Relaxed structures: CdZn2O3

In CdZn2O3, one Cd atom in 4 was replaced by Al, Ga or La. All runs used one cell of 24 atoms, in which the atoms and the lattice relaxed.

Al substituting for Cd in CdZn2O3 (P3m1), 1 in 4, relaxed in PBE (VASP):
{"group": "P3m1", "cell": {"a": 6.707, "c": 8.21}, "sites": [["Al", "1a", 0, 0, 0.3398], ["Cd", "3d", 0.0007, 0.5003, 0.3273], ["O", "1a", 0, 0, 0.1158], ["O", "1b", "1/3", "2/3", 0.7259], ["O", "1c", "2/3", "1/3", 0.4494], ["O", "3d", 0.0046, 0.5023, 0.0572], ["O", "3d", 0.1424, 0.2848, 0.4236], ["O", "3d", 0.3271, 0.1635, 0.7557], ["Zn", "1b", "1/3", "2/3", 0.9757], ["Zn", "1c", "2/3", "1/3", 0.6891], ["Zn", "3d", 0.1629, 0.3257, 0.6719], ["Zn", "3d", 0.3298, 0.1649, 0.9991]]}

La substituting for Cd in CdZn2O3 (P3m1), 1 in 4, relaxed in PBE (VASP):
{"group": "P3m1", "cell": {"a": 6.8, "c": 8.524}, "sites": [["Cd", "3d", 0.5004, 0.0008, 0.3249], ["La", "1a", 0, 0, 0.3276], ["O", "1a", 0, 0, 0.0513], ["O", "1b", "1/3", "2/3", 0.756], ["O", "1c", "2/3", "1/3", 0.4425], ["O", "3d", 0.1691, 0.3383, 0.4486], ["O", "3d", 0.3341, 0.1671, 0.7485], ["O", "3d", 0.5004, 0.0008, 0.0616], ["Zn", "1b", "1/3", "2/3", 0.9927], ["Zn", "1c", "2/3", "1/3", 0.6754], ["Zn", "3d", 0.1688, 0.3377, 0.6849], ["Zn", "3d", 0.3378, 0.1689, 0.983]]}
